Relaxed structures: TiSiC2

Biaxial strain was applied to TiSiC2 in the (0001) plane. Positive strain is tensile. Indices refer to the conventional cell of the ordered crystal (P63mc). The atoms and the rest of the lattice relaxed, so that the only stress is the imposed one.

TiSiC2 (P63mc), -1.5% biaxial strain in the (0001) plane, relaxed in PBE (Quantum ESPRESSO):
{"group": "P6_3mc", "cell": {"a": 3.188, "c": 10.547}, "sites": [["C", "2a", 0, 0, 0.0105], ["C", "2b", "1/3", "2/3", 0.7416], ["Si", "2b", "1/3", "2/3", 0.5625], ["Ti", "2a", 0, 0, 0.3094]]}

TiSiC2 (P63mc), +1.5% biaxial strain in the (0001) plane, relaxed in PBE (Quantum ESPRESSO):
{"group": "P6_3mc", "cell": {"a": 3.285, "c": 10.265}, "sites": [["C", "2a", 0, 0, 0.0116], ["C", "2b", "1/3", "2/3", 0.7454], ["Si", "2b", "1/3", "2/3", 0.562], ["Ti", "2a", 0, 0, 0.3049]]}

TiSiC2 (P63mc), +3% biaxial strain in the (0001) plane, relaxed in PBE (Quantum ESPRESSO):
{"group": "P6_3mc", "cell": {"a": 3.334, "c": 10.106}, "sites": [["C", "2a", 0, 0, 0.0124], ["C", "2b", "1/3", "2/3", 0.7477], ["Si", "2b", "1/3", "2/3", 0.5618], ["Ti", "2a", 0, 0, 0.3022]]}

TiSiC2 (P63mc), +3% biaxial strain in the (0001) plane, other dimensions held, relaxed in PBE (Quantum ESPRESSO):
{"group": "P6_3mc", "cell": {"a": 3.334, "c": 10.41}, "sites": [["C", "2a", 0, 0, 0.0111], ["C", "2b", "1/3", "2/3", 0.7454], ["Si", "2b", "1/3", "2/3", 0.5628], ["Ti", "2a", 0, 0, 0.3048]]}
